Relaxed structures: CuAlS2

In CuAlS2, one Cu atom in 8 was replaced by Se, In or Bi. All runs used one cell of 32 atoms, in which the atoms and the lattice relaxed.

Se substituting for Cu in CuAlS2 (I-42d), 1 in 8, relaxed in r2SCAN:
32
Lattice="5.344 -5.3572 -0.0271 5.3929 5.406 -0.0441 5.2971 0.0071 10.375" pbc="T T T"
Al 8.114 2.668 -0.052
S 6.914 -1.218 1.042
S 9.415 1.321 1.174
S 3.995 1.355 1.25
S 6.802 4.006 1.232
Al 8.121 0.047 2.473
Cu 5.377 2.709 2.529
Al 2.706 -0.054 2.57
Se 5.012 -1.495 2.848
S 6.676 -4.1 3.806
S 9.372 -1.301 3.82
S 6.707 1.304 3.81
S 8.8 4.153 4.413
Al 5.359 -0.093 5.033
Cu 8.037 -2.765 5.086
Al 10.765 -0.001 5.058
Cu 7.811 2.415 5.436
S 9.45 -4.041 6.399
S 6.659 -1.384 6.38
S 11.928 -1.317 6.532
S 9.474 1.271 6.458
Cu 7.993 -0.015 7.703
Cu 13.436 0.074 7.669
Al 10.762 2.712 7.663
Al 10.634 -2.696 7.767
S 6.68 1.36 9.037
S 12.073 1.422 8.971
S 9.417 3.985 8.956
S 9.312 -1.385 9.061
Cu 5.334 -0.046 10.344
Cu 10.682 0.091 10.264
Al 8.075 2.678 10.253

Se substituting for Cu in CuAlS2 (I-42d), 1 in 8, relaxed in PBEsol:
32
Lattice="5.2801 -5.3035 -0.0222 5.329 5.3524 -0.0533 5.23 -0.0063 10.3809" pbc="T T T"
Al 8.018 2.648 -0.052
S 6.805 -1.196 1.034
S 3.984 1.34 1.245
S 9.339 1.328 1.197
S 6.689 3.971 1.228
Al 8.023 0.048 2.486
Cu 5.311 2.692 2.524
Al 2.692 -0.061 2.57
Se 4.982 -1.5 2.82
S 6.586 -4.03 3.791
S 9.251 -1.323 3.829
S 6.605 1.311 3.806
S 8.681 4.075 4.398
Al 5.282 -0.102 5.042
Cu 7.931 -2.746 5.087
Al 10.651 -0.012 5.053
Cu 7.705 2.355 5.445
S 9.296 -4.015 6.404
S 6.607 -1.379 6.38
S 11.815 -1.322 6.536
S 9.345 1.235 6.469
Cu 7.887 -0.024 7.708
Cu 13.27 0.056 7.668
Al 10.635 2.684 7.664
Al 10.495 -2.68 7.774
S 6.589 1.305 9.041
S 11.933 1.373 8.97
S 9.302 3.973 8.963
S 9.193 -1.349 9.068
Cu 10.551 0.088 10.248
Al 7.985 2.63 10.249
Cu 5.266 -0.047 10.359

In substituting for Cu in CuAlS2 (I-42d), 1 in 8, relaxed in r2SCAN:
32
Lattice="5.3327 -5.3201 -0.1126 5.4027 5.3899 0.0125 5.2693 0.1578 10.5114" pbc="T T T"
Al 8.04 2.694 -0.029
S 6.989 -1.259 1.043
S 9.287 1.103 1.02
S 4.041 1.334 1.347
S 6.794 4.025 1.358
In 4.822 -2.126 2.312
Al 8.07 0.002 2.561
Cu 5.36 2.742 2.642
Al 2.676 0.03 2.67
S 6.538 -3.913 3.775
S 9.385 -1.242 3.899
S 6.695 1.304 3.898
S 3.585 -0.885 4.539
Cu 7.902 -2.584 5.134
Al 10.699 0.137 5.17
Al 5.312 0.225 5.386
Cu 7.847 2.662 5.365
S 6.637 -1.21 6.529
S 9.4 1.424 6.528
S 9.356 -3.751 6.572
S 11.924 -1.171 6.572
Cu 13.347 0.225 7.793
Al 10.707 2.813 7.77
Al 10.619 -2.448 7.899
Cu 7.982 0.138 7.862
S 12.008 1.565 9.125
S 9.404 4.093 9.086
S 9.287 -1.202 9.241
S 6.684 1.523 9.209
Cu 5.381 0.012 10.395
Al 8.132 2.79 10.432
Cu 10.668 0.227 10.455

In substituting for Cu in CuAlS2 (I-42d), 1 in 8, relaxed in PBEsol:
32
Lattice="5.2841 -5.2751 -0.1148 5.3483 5.3393 0.0029 5.207 0.1469 10.4943" pbc="T T T"
Cu 5.358 0.068 -0.057
Al 7.967 2.668 -0.026
S 6.903 -1.256 1.031
S 9.234 1.078 1.009
S 4.033 1.317 1.338
S 6.694 3.984 1.351
In 4.742 -2.083 2.308
Al 7.996 -0.006 2.554
Cu 5.301 2.713 2.634
Al 2.64 0.04 2.662
S 6.463 -3.842 3.757
S 9.294 -1.272 3.892
S 6.626 1.311 3.881
S 3.51 -0.886 4.548
Cu 7.817 -2.567 5.115
Al 10.605 0.126 5.149
Al 5.257 0.222 5.373
Cu 7.765 2.613 5.357
S 6.598 -1.208 6.509
S 9.282 1.386 6.514
S 9.219 -3.728 6.552
S 11.834 -1.183 6.554
Al 10.602 2.776 7.743
Cu 7.899 0.122 7.846
Cu 13.207 0.21 7.767
Al 10.497 -2.433 7.883
S 11.888 1.511 9.103
S 9.307 4.077 9.054
S 9.188 -1.169 9.234
S 6.609 1.471 9.18
Cu 5.328 0 10.372
Al 8.054 2.75 10.399

Bi substituting for Cu in CuAlS2 (I-42d), 1 in 8, relaxed in r2SCAN:
32
Lattice="5.3913 -5.3537 0.1044 5.3862 5.3487 0.027 5.519 -0.0794 10.6738" pbc="T T T"
Cu 10.645 0.022 0.177
S 6.835 -1.003 0.81
S 9.164 1.279 1.402
S 3.864 1.414 1.39
S 6.704 4.027 1.358
Al 2.695 -0.116 2.657
Cu 5.375 2.666 2.69
Al 7.912 -0.129 2.756
Bi 6.182 -2.455 2.944
S 6.717 1.356 4.038
S 4.041 -1.334 4.091
S 9.513 -1.261 4.102
S 7.19 -4.436 4.563
Al 5.489 -0.016 5.342
Cu 8.111 2.579 5.425
Al 10.854 -0.187 5.549
Cu 8.429 -2.634 5.59
S 6.782 -1.376 6.642
S 9.547 1.268 6.713
S 9.607 -4.12 6.87
S 12.147 -1.482 6.906
Cu 8.168 -0.097 8.016
Al 10.874 2.64 7.965
Cu 13.559 -0.104 8.144
Al 10.865 -2.808 8.208
S 12.142 1.348 9.304
S 9.57 3.893 9.304
S 9.412 -1.509 9.387
S 6.812 1.222 9.37
Cu 10.602 0.098 10.525
Al 8.18 2.59 10.524
Al 13.472 2.521 10.745

Bi substituting for Cu in CuAlS2 (I-42d), 1 in 8, relaxed in PBEsol:
32
Lattice="5.3349 -5.2836 0.1362 5.3414 5.2901 0.0269 5.4985 -0.1041 10.6802" pbc="T T T"
Cu 10.543 0.041 0.209
S 6.728 -0.93 0.839
S 9.124 1.311 1.443
S 3.845 1.423 1.413
S 6.601 3.991 1.354
Al 2.67 -0.13 2.656
Cu 5.344 2.634 2.694
Al 7.854 -0.113 2.766
Bi 6.188 -2.487 2.943
S 6.662 1.365 4.044
S 4.022 -1.39 4.071
S 9.428 -1.264 4.131
S 7.173 -4.397 4.64
Al 5.459 -0.058 5.322
Cu 8.063 2.534 5.421
Cu 8.383 -2.617 5.619
Al 10.77 -0.207 5.593
S 6.768 -1.374 6.656
S 9.441 1.247 6.736
S 9.52 -4.095 6.901
S 12.092 -1.478 6.946
Cu 8.108 -0.107 8.029
Al 10.791 2.606 7.98
Al 10.791 -2.794 8.242
Cu 13.46 -0.109 8.18
S 12.038 1.288 9.323
S 9.502 3.874 9.327
S 9.329 -1.483 9.4
S 6.773 1.162 9.39
Cu 10.489 0.097 10.54
Al 8.119 2.553 10.548
Al 13.366 2.467 10.762
